Relaxed structures: Li2Ni3SbO8

Biaxial strain was applied to Li2Ni3SbO8 in the (0001) plane. Positive strain is tensile. Indices refer to the conventional cell of the ordered crystal (R-3m). The atoms and the rest of the lattice relaxed, so that the only stress is the imposed one.

Li2Ni3SbO8 (R-3m), spin-polarized, unstable to distortion according to a learned potential, relaxed in PBEsol (VASP):
{"group": "R-3m", "cell": {"a": 5.781, "c": 14.619}, "sites": [["Li", "6c", 0, 0, 0.1279], ["Ni", "9e", 0, 0.5, 0], ["O", "6c", 0, 0, 0.2709], ["O", "18h", 0.0251, 0.5125, 0.2539], ["Sb", "3b", 0, 0, 0.5]]}

Li2Ni3SbO8 (R-3m), +1.5% biaxial strain in the (0001) plane, spin-polarized, relaxed in PBEsol (VASP):
{"group": "R-3m", "cell": {"a": 5.867, "c": 14.464}, "sites": [["Li", "6c", 0, 0, 0.1264], ["Ni", "9e", 0, 0.5, 0], ["O", "6c", 0, 0, 0.2705], ["O", "18h", 0.0281, 0.514, 0.2545], ["Sb", "3b", 0, 0, 0.5]]}

Li2Ni3SbO8 (R-3m), +3% biaxial strain in the (0001) plane, spin-polarized, relaxed in PBEsol (VASP):
{"group": "R-3m", "cell": {"a": 5.954, "c": 14.313}, "sites": [["Li", "6c", 0, 0, 0.1253], ["Ni", "9e", 0, 0.5, 0], ["O", "6c", 0, 0, 0.2699], ["O", "18h", 0.031, 0.5155, 0.255], ["Sb", "3b", 0, 0, 0.5]]}

Li2Ni3SbO8 (R-3m), +4.5% biaxial strain in the (0001) plane, spin-polarized, relaxed in PBEsol (VASP):
{"group": "R-3m", "cell": {"a": 6.041, "c": 14.169}, "sites": [["Li", "6c", 0, 0, 0.1244], ["Ni", "9e", 0, 0.5, 0], ["O", "6c", 0, 0, 0.2694], ["O", "18h", 0.034, 0.517, 0.2556], ["Sb", "3b", 0, 0, 0.5]]}

Li2Ni3SbO8 (R-3m), +4.5% biaxial strain in the (0001) plane, other dimensions held, spin-polarized, relaxed in PBEsol (VASP):
{"group": "R-3m", "cell": {"a": 6.041, "c": 14.618}, "sites": [["Li", "6c", 0, 0, 0.1244], ["Ni", "9e", 0, 0.5, 0], ["O", "6c", 0, 0, 0.2724], ["O", "18h", 0.0355, 0.5177, 0.2549], ["Sb", "3b", 0, 0, 0.5]]}
